Pb5STe4 (Immm)

This crystal was built from Ba5SSe4 (Immm) by replacing Ba by Pb, then replacing Se by Te.

We optimised the atoms and lattice with plane-wave HSE06 in VASP, keeping the symmetry. We then ran the hybrid HSE12 (VASP) on the result. For comparison we relaxed it with r2SCAN (VASP) and the machine-learned potential SevenNet-l3i5.

Computing times, on virtual CPUs of a shared Intel Xeon server
Method | k-points | One run
HSE06 (VASP) | 3×3×3 | 11 min on 16 CPUs
r2SCAN (VASP) | 6×6×6 | 3.7 min on 8 CPUs
HSE12 (VASP) | 3×3×3 | 7 min on 16 CPUs
SevenNet-l3i5 | n/a | under 1 s on 1 CPU
One run is the wall time to compute the 10-atom cell from scratch, at fixed geometry with those k-points, plus any analysis of its bands, orbitals and charges, which differs between methods. Semilocal runs correct the energies, forces and stresses of HSE06 (VASP) for a coarse k-mesh, and a single run's time leaves them out.

A machine-learned potential finds that this structure, once disturbed, distorts and gains at least 6 meV per atom. Spin-orbit coupling is left out of the properties listed below, though the crystal holds Pb and Te. The formation energy's elemental references include the S8 molecule. HSE12 is a refit of the screened hybrid HSE06, with more exact exchange. The HSE06 k-mesh is coarse, which can put its gap about 0.1 eV off.

The crystal is orthorhombic (Immm). Its primitive cell in fractional coordinates:
a, b, c = 4.515, 6.432, 11.998 Å; α, β, γ = 105.55°, 100.84°, 90°
S 0 0.5 0
Te 0.3994 0.8994 0.7987
Te 0.6006 0.1006 0.2013
Te 0.1942 0.6942 0.3885
Te 0.8058 0.3058 0.6115
Pb 0 0 0
Pb 0.7963 0.7963 0.5925
Pb 0.2037 0.2037 0.4075
Pb 0.5886 0.5886 0.1773
Pb 0.4114 0.4114 0.8227

Method | Band gap (eV) | Formation energy (eV/atom) | Volume per atom (Å³) | Bulk modulus (GPa)
HSE06 | 0.97 | −0.461 | 32.92 | n/a
r2SCAN | 0.84 | −0.519 | 33.22 | n/a
SevenNet-l3i5 | n/a | −0.424 | 33.66 | 39
HSE12 | 1.12 | n/a | n/a | n/a

In HSE06 the valence edge is mainly Te p and Pb s. The tight-binding model GFN1-xTB disagrees on the bulk modulus, giving 97 GPa. PBEsol in the program VASP disagrees on the band gap, giving 0.40 eV.

At 0 K, SevenNet-l3i5 finds it unstable, with imaginary vibration at the zone centre (down to 90i cm⁻¹).